Crystal record: TiCo2Al2 (I4mm)

The starting structure is that of Al (Fm-3m), with 2/5 of the Al replaced by Co and 1/5 of the Al replaced by Ti in one ordered arrangement.

How was it computed?
Structure relaxed by PBEsol in the program VASP. Relaxed separately: the machine-learned potential MACE-MPA-0.

Computing times, on virtual CPUs of a shared server
Method | k-points | One run
PBEsol (VASP) | 14×14×14 | 94 s on 2 CPUs
MACE-MPA-0 | n/a | under 1 s on 1 CPU
One run is the wall time to compute the 5-atom cell from scratch, at fixed geometry with those k-points, plus any analysis of its bands, orbitals and charges, which differs between methods.

The density of states is a broadened average over interpolated bands, and can be 20% or more from the value at the Fermi level itself. The properties listed below are for a state with no moment on Co. The k-mesh alone can make changes of about 3% in the density of states, so its trend here is hardly resolved.

Where are the atoms?
The crystal is tetragonal, I4mm (No. 107), with a = 2.806 Å, c = 15.818 Å. Its sites are Al 2a (0, 0, 0.0165), 2a (0, 0, 0.1976); Ti 2a (0, 0, 0.3879); Co 2a (0, 0, 0.7908), 2a (0, 0, 0.6071).

What does the calculation predict?
Property | PBEsol | MACE-MPA-0
Formation energy (eV/atom) | −0.519 | −0.489
Bulk modulus (GPa) | n/a | 149
Density of states within 0.4 eV of E_F (states/eV per atom) | 0.76 | n/a

What is known of its stability?
At 0 K, MACE-MPA-0 finds no imaginary vibration in a supercell of 80 atoms.